Relaxed structures: SrCaPtAl

The amount of Au in SrCaPtAl was varied, by putting it in place of one Pt atom in cells of 52, 28 and 16 atoms. In each cell the atoms and the lattice relaxed.

SrCaPtAl (R3m), relaxed in LDA (GPAW):
{"group": "R3m", "cell": {"a": 4.279, "c": 22.3}, "sites": [["Al", "3a", 0, 0, 0.2394], ["Ca", "3a", 0, 0, 0.8242], ["Pt", "3a", 0, 0, 0.573], ["Sr", "3a", 0, 0, 0.0004]]}

SrCaPtAl (R3m), relaxed in HSE06 (our DFT code):
{"group": "R3m", "cell": {"a": 4.304, "c": 23.794}, "sites": [["Al", "3a", 0, 0, 0.2399], ["Ca", "3a", 0, 0, 0.8242], ["Pt", "3a", 0, 0, 0.5734], ["Sr", "3a", 0, 0, 0.9996]]}

Au substituting for Pt in SrCaPtAl (R3m), 7.69% Au, relaxed in r2SCAN (our DFT code):
{"group": "R3", "cell": {"a": 15.55, "c": 23.699}, "sites": [["Al", "3a", 0, 0, 0.1443], ["Al", "9b", 0.0256, 0.4359, 0.8115], ["Al", "9b", 0.0518, 0.8728, 0.4785], ["Al", "9b", 0.1025, 0.7425, 0.8112], ["Al", "9b", 0.1845, 0.0524, 0.8123], ["Au", "3a", 0, 0, 0.8128], ["Ca", "3a", 0, 0, 0.5604], ["Ca", "9b", 0.0274, 0.436, 0.2271], ["Ca", "9b", 0.0521, 0.8689, 0.8934], ["Ca", "9b", 0.1028, 0.7435, 0.2264], ["Ca", "9b", 0.1789, 0.0512, 0.2261], ["Pt", "9b", 0.024, 0.4358, 0.4779], ["Pt", "9b", 0.0518, 0.8724, 0.1441], ["Pt", "9b", 0.1013, 0.7436, 0.4779], ["Pt", "9b", 0.1797, 0.052, 0.4782], ["Sr", "3a", 0, 0, 0.3854], ["Sr", "9b", 0.0263, 0.436, 0.0517], ["Sr", "9b", 0.0515, 0.8703, 0.7188], ["Sr", "9b", 0.1033, 0.7433, 0.0519], ["Sr", "9b", 0.1794, 0.051, 0.0514]]}

Au substituting for Pt in SrCaPtAl (R3m), 7.69% Au, relaxed in PBEsol (our DFT code):
{"group": "R3", "cell": {"a": 15.568, "c": 22.816}, "sites": [["Al", "3a", 0, 0, 0.9132], ["Al", "9b", 0.0255, 0.4358, 0.5806], ["Al", "9b", 0.0516, 0.8724, 0.248], ["Al", "9b", 0.1027, 0.7423, 0.5803], ["Al", "9b", 0.1839, 0.0523, 0.5821], ["Au", "3a", 0, 0, 0.5829], ["Ca", "3a", 0, 0, 0.3297], ["Ca", "9b", 0.0276, 0.436, 0.9963], ["Ca", "9b", 0.0524, 0.8683, 0.6627], ["Ca", "9b", 0.1029, 0.7439, 0.9955], ["Ca", "9b", 0.1787, 0.051, 0.9951], ["Pt", "9b", 0.0242, 0.4359, 0.2471], ["Pt", "9b", 0.052, 0.8727, 0.913], ["Pt", "9b", 0.1013, 0.7433, 0.2474], ["Pt", "9b", 0.1796, 0.0517, 0.2475], ["Sr", "3a", 0, 0, 0.1547], ["Sr", "9b", 0.0262, 0.4363, 0.821], ["Sr", "9b", 0.0515, 0.8702, 0.488], ["Sr", "9b", 0.1036, 0.7434, 0.8209], ["Sr", "9b", 0.1795, 0.051, 0.8202]]}

Au substituting for Pt in SrCaPtAl (R3m), 7.69% Au, relaxed in HSE06 (our DFT code):
{"group": "R3", "cell": {"a": 15.532, "c": 23.887}, "sites": [["Al", "3a", 0, 0, 0.856], ["Al", "9b", 0.0268, 0.5917, 0.5225], ["Al", "9b", 0.0522, 0.1856, 0.188], ["Al", "9b", 0.1024, 0.3589, 0.5221], ["Al", "9b", 0.1788, 0.1266, 0.5218], ["Au", "3a", 0, 0, 0.1872], ["Ca", "3a", 0, 0, 0.4386], ["Ca", "9b", 0.0265, 0.5899, 0.1061], ["Ca", "9b", 0.0515, 0.179, 0.7731], ["Ca", "9b", 0.1025, 0.361, 0.1053], ["Ca", "9b", 0.1833, 0.1317, 0.1059], ["Pt", "9b", 0.0237, 0.589, 0.8556], ["Pt", "9b", 0.0524, 0.1799, 0.5219], ["Pt", "9b", 0.1028, 0.3565, 0.8556], ["Pt", "9b", 0.1794, 0.1273, 0.8561], ["Sr", "3a", 0, 0, 0.6151], ["Sr", "9b", 0.027, 0.5901, 0.282], ["Sr", "9b", 0.0513, 0.1796, 0.949], ["Sr", "9b", 0.1025, 0.3598, 0.2821], ["Sr", "9b", 0.1812, 0.13, 0.2815]]}

Au substituting for Pt in SrCaPtAl (R3m), 14.3% Au, relaxed in r2SCAN (our DFT code):
{"group": "R3", "cell": {"a": 11.48, "c": 23.469}, "sites": [["Al", "3a", 0, 0, 0.0448], ["Al", "9b", 0.0481, 0.8037, 0.7134], ["Al", "9b", 0.144, 0.4276, 0.0459], ["Au", "3a", 0, 0, 0.7139], ["Ca", "3a", 0, 0, 0.4607], ["Ca", "9b", 0.0489, 0.8127, 0.1273], ["Ca", "9b", 0.1384, 0.4242, 0.4605], ["Pt", "9b", 0.0491, 0.8124, 0.3792], ["Pt", "9b", 0.1431, 0.4297, 0.7121], ["Sr", "3a", 0, 0, 0.2868], ["Sr", "9b", 0.0477, 0.8095, 0.9525], ["Sr", "9b", 0.1404, 0.426, 0.2871]]}

Au substituting for Pt in SrCaPtAl (R3m), 14.3% Au, relaxed in PBEsol (our DFT code):
{"group": "R3", "cell": {"a": 11.487, "c": 22.552}, "sites": [["Al", "3a", 0, 0, 0.0448], ["Al", "9b", 0.0486, 0.8048, 0.7139], ["Al", "9b", 0.1445, 0.4283, 0.0457], ["Au", "3a", 0, 0, 0.7148], ["Ca", "3a", 0, 0, 0.4608], ["Ca", "9b", 0.0492, 0.8129, 0.1273], ["Ca", "9b", 0.1378, 0.423, 0.4609], ["Pt", "9b", 0.0489, 0.8116, 0.3792], ["Pt", "9b", 0.1425, 0.4296, 0.712], ["Sr", "3a", 0, 0, 0.286], ["Sr", "9b", 0.0473, 0.8091, 0.9521], ["Sr", "9b", 0.1408, 0.4259, 0.2869]]}

Au substituting for Pt in SrCaPtAl (R3m), 14.3% Au, relaxed in HSE06 (our DFT code):
{"group": "R3", "cell": {"a": 11.498, "c": 23.508}, "sites": [["Al", "3a", 0, 0, 0.9555], ["Al", "9b", 0.0505, 0.2398, 0.621], ["Al", "9b", 0.1356, 0.7143, 0.9535], ["Au", "3a", 0, 0, 0.2861], ["Ca", "3a", 0, 0, 0.5388], ["Ca", "9b", 0.0469, 0.2424, 0.2059], ["Ca", "9b", 0.1465, 0.7158, 0.5389], ["Pt", "9b", 0.047, 0.2368, 0.9547], ["Pt", "9b", 0.1468, 0.7162, 0.2874], ["Sr", "3a", 0, 0, 0.7133], ["Sr", "9b", 0.0473, 0.2406, 0.3795], ["Sr", "9b", 0.143, 0.7144, 0.7144]]}

Au substituting for Pt in SrCaPtAl (R3m), 25% Au, relaxed in r2SCAN (our DFT code):
{"group": "R3m", "cell": {"a": 8.705, "c": 23.498}, "sites": [["Al", "3a", 0, 0, 0.2595], ["Al", "9b", 0.0096, 0.5048, 0.2606], ["Au", "3a", 0, 0, 0.9275], ["Ca", "3a", 0, 0, 0.6762], ["Ca", "9b", 0.1692, 0.3383, 0.0076], ["Pt", "9b", 0.002, 0.501, 0.9268], ["Sr", "3a", 0, 0, 0.5004], ["Sr", "9b", 0.168, 0.3359, 0.8343]]}

Au substituting for Pt in SrCaPtAl (R3m), 25% Au, relaxed in PBEsol (our DFT code):
{"group": "R3m", "cell": {"a": 8.717, "c": 22.523}, "sites": [["Al", "3a", 0, 0, 0.2592], ["Al", "9b", 0.0078, 0.5039, 0.2609], ["Au", "3a", 0, 0, 0.9279], ["Ca", "3a", 0, 0, 0.6762], ["Ca", "9b", 0.1699, 0.3397, 0.0078], ["Pt", "9b", 0.0016, 0.5008, 0.9267], ["Sr", "3a", 0, 0, 0.5004], ["Sr", "9b", 0.168, 0.3361, 0.8338]]}

Au substituting for Pt in SrCaPtAl (R3m), 25% Au, relaxed in LDA (GPAW):
{"group": "R3m", "cell": {"a": 8.655, "c": 21.986}, "sites": [["Al", "3a", 0, 0, 0.7406], ["Al", "9b", 0.1703, 0.3406, 0.0722], ["Au", "3a", 0, 0, 0.0717], ["Ca", "3a", 0, 0, 0.3233], ["Ca", "9b", 0.0064, 0.5032, 0.3249], ["Pt", "9b", 0.1674, 0.3348, 0.4065], ["Sr", "3a", 0, 0, 0.5004], ["Sr", "9b", 0.0025, 0.5013, 0.5005]]}

Au substituting for Pt in SrCaPtAl (R3m), 25% Au, relaxed in HSE06 (our DFT code):
{"group": "R3m", "cell": {"a": 8.734, "c": 23.461}, "sites": [["Al", "3a", 0, 0, 0.7404], ["Al", "9b", 0.1725, 0.3451, 0.073], ["Au", "3a", 0, 0, 0.0728], ["Ca", "3a", 0, 0, 0.3232], ["Ca", "9b", 0.0044, 0.5022, 0.3255], ["Pt", "9b", 0.1679, 0.3358, 0.4066], ["Sr", "3a", 0, 0, 0.5], ["Sr", "9b", 0.0029, 0.5015, 0.4989]]}
